Relaxed structures: TiNiAl2

Films of TiNiAl2 with (11-20) faces were cut to different thicknesses. Each has the bulk's composition, and bare surfaces. The in-plane lattice was held at the bulk's, and all atoms relaxed.

The (11-20) surface of TiNiAl2 (P3m1), 5.6 Å film, relaxed in r2SCAN:
16
Lattice="8.4885 0 0 0 4.8472 0 0 0 17.1874" pbc="T T F"
Ti 0.703 4.018 6.423
Al 5.529 4.214 6.529
Al 3.139 0.753 6.567
Ni 7.522 0.635 7.082
Ni 7.363 3.135 7.698
Al 5.467 1.701 7.812
Al 3.237 3.232 7.751
Ti 0.994 1.701 8.058
Ti 0.994 4.124 9.13
Al 3.237 0.809 9.437
Al 5.467 4.125 9.375
Ni 7.363 0.712 9.49
Ni 7.522 3.058 10.105
Al 3.139 3.176 10.621
Al 5.529 1.79 10.659
Ti 0.703 1.595 10.764

The (11-20) surface of TiNiAl2 (P3m1), 5.6 Å film, relaxed in PBEsol:
16
Lattice="8.4781 0 0 0 4.8336 0 0 0 17.1874" pbc="T T F"
Ti 0.703 3.999 6.445
Al 3.123 0.762 6.547
Al 5.533 4.19 6.512
Ni 7.516 0.639 7.075
Ni 7.359 3.125 7.71
Al 3.225 3.232 7.745
Al 5.459 1.691 7.807
Ti 0.993 1.695 8.058
Ti 0.993 4.112 9.13
Al 3.225 0.815 9.442
Al 5.459 4.108 9.38
Ni 7.359 0.708 9.478
Ni 7.516 3.056 10.112
Al 3.123 3.179 10.64
Ti 0.703 1.583 10.743
Al 5.533 1.774 10.675

The (11-20) surface of TiNiAl2 (P3m1), 7.0 Å film, relaxed in r2SCAN:
20
Lattice="8.4885 0 0 0 4.8472 0 0 0 18.5833" pbc="T T F"
Ti 0.748 4.012 6.412
Al 3.126 0.782 6.498
Al 5.38 4.149 6.619
Ni 7.382 0.455 7.269
Ni 7.371 2.96 7.278
Al 3.101 3.222 7.849
Ti 0.961 1.582 7.889
Al 5.377 1.717 7.857
Al 3.246 0.74 9.292
Ni 7.396 1.741 9.292
Ti 0.841 4.051 9.292
Al 6.511 4.181 9.292
Ti 0.961 1.582 10.694
Al 5.377 1.717 10.726
Al 3.101 3.222 10.734
Ni 7.382 0.455 11.314
Ni 7.371 2.96 11.306
Al 5.38 4.149 11.964
Al 3.126 0.782 12.085
Ti 0.748 4.012 12.172

The (11-20) surface of TiNiAl2 (P3m1), 7.0 Å film, relaxed in PBEsol:
20
Lattice="8.4781 0 0 0 4.8336 0 0 0 18.5833" pbc="T T F"
Ti 0.764 4.005 6.443
Al 3.119 0.81 6.475
Al 5.38 4.129 6.589
Ni 7.376 0.441 7.285
Ni 7.366 2.938 7.282
Al 5.366 1.705 7.85
Ti 0.967 1.58 7.894
Al 3.094 3.235 7.852
Al 3.228 0.751 9.292
Ni 7.385 1.721 9.292
Ti 0.819 4.036 9.292
Al 6.481 4.143 9.292
Ti 0.967 1.58 10.689
Al 5.366 1.705 10.734
Al 3.094 3.235 10.732
Ni 7.376 0.441 11.298
Ni 7.366 2.938 11.301
Al 5.38 4.129 11.994
Al 3.119 0.81 12.108
Ti 0.764 4.005 12.14

The (11-20) surface of TiNiAl2 (P3m1), 8.4 Å film, relaxed in r2SCAN:
24
Lattice="8.4885 0 0 0 4.8472 0 0 0 19.9791" pbc="T T F"
Ti 0.642 4.029 6.445
Al 3.112 0.761 6.484
Al 5.538 4.107 6.469
Ni 7.39 0.408 7.39
Al 5.387 1.672 7.726
Al 3.198 3.243 7.686
Ni 7.357 2.92 7.85
Ti 0.979 1.656 7.954
Ti 0.997 4.129 9.129
Al 5.584 4.218 9.203
Al 3.26 0.885 9.37
Ni 7.487 1.054 9.635
Ni 7.487 3.478 10.345
Al 3.26 3.309 10.609
Ti 0.997 1.705 10.85
Al 5.584 1.795 10.777
Ti 0.979 4.08 12.025
Ni 7.357 0.496 12.129
Al 3.198 0.819 12.293
Al 5.387 4.096 12.253
Ni 7.39 2.832 12.589
Ti 0.642 1.605 13.534
Al 5.538 1.684 13.511
Al 3.112 3.185 13.495

The (11-20) surface of TiNiAl2 (P3m1), 8.4 Å film, relaxed in PBEsol:
24
Lattice="8.4781 0 0 0 4.8336 0 0 0 19.9791" pbc="T T F"
Al 5.55 4.084 6.444
Al 3.082 0.77 6.461
Ti 0.642 4.004 6.48
Ni 7.382 0.405 7.408
Al 5.372 1.666 7.685
Al 3.182 3.243 7.67
Ni 7.351 2.901 7.869
Ti 0.979 1.652 7.97
Ti 0.997 4.123 9.138
Al 5.585 4.217 9.195
Al 3.257 0.89 9.366
Ni 7.49 1.047 9.647
Ni 7.49 3.464 10.332
Al 3.257 3.307 10.613
Ti 0.997 1.706 10.841
Al 5.585 1.8 10.784
Ti 0.979 4.069 12.009
Ni 7.351 0.485 12.11
Al 3.182 0.826 12.309
Al 5.372 4.083 12.294
Ni 7.382 2.822 12.571
Ti 0.642 1.587 13.5
Al 5.55 1.667 13.535
Al 3.082 3.187 13.518

The (11-20) surface of TiNiAl2 (P3m1), 9.8 Å film, relaxed in r2SCAN:
28
Lattice="8.4885 0 0 0 4.8472 0 0 0 21.3749" pbc="T T F"
Ti 0.81 3.993 6.284
Al 5.447 4.074 6.342
Al 3.178 0.784 6.407
Ni 7.423 0.347 7.19
Ni 7.4 2.826 7.284
Al 5.401 1.622 7.684
Ti 0.969 1.601 7.828
Al 3.191 3.256 7.776
Ti 0.745 4.038 8.989
Al 6.049 4.1 8.984
Al 3.21 0.785 9.268
Ni 7.262 1.37 9.396
Ti 0.83 1.483 10.687
Al 5.334 1.95 10.687
Al 2.958 3.308 10.687
Ni 7.548 3.529 10.687
Ni 7.262 1.37 11.978
Al 3.21 0.785 12.107
Ti 0.745 4.038 12.386
Al 6.049 4.1 12.391
Ti 0.969 1.601 13.547
Al 3.191 3.256 13.599
Al 5.401 1.622 13.691
Ni 7.4 2.826 14.09
Ni 7.423 0.347 14.185
Al 3.178 0.784 14.968
Al 5.447 4.074 15.033
Ti 0.81 3.993 15.091

The (11-20) surface of TiNiAl2 (P3m1), 9.8 Å film, relaxed in PBEsol:
28
Lattice="8.4781 0 0 0 4.8336 0 0 0 21.3749" pbc="T T F"
Ti 0.804 3.976 6.337
Al 3.162 0.794 6.389
Al 5.456 4.056 6.352
Ni 7.41 0.346 7.232
Ni 7.385 2.827 7.369
Al 5.389 1.623 7.695
Ti 0.975 1.596 7.843
Al 3.169 3.252 7.762
Ti 0.748 4.03 9.023
Al 5.982 4.115 9.037
Al 3.21 0.779 9.256
Ni 7.292 1.339 9.418
Ti 0.872 1.495 10.687
Al 5.342 1.902 10.687
Al 2.985 3.305 10.687
Ni 7.53 3.5 10.687
Ni 7.292 1.339 11.957
Al 3.21 0.779 12.118
Al 5.982 4.115 12.338
Ti 0.748 4.03 12.352
Ti 0.975 1.596 13.532
Al 3.169 3.252 13.613
Al 5.389 1.623 13.68
Ni 7.385 2.827 14.006
Ni 7.41 0.346 14.143
Al 3.162 0.794 14.986
Ti 0.804 3.976 15.038
Al 5.456 4.056 15.022
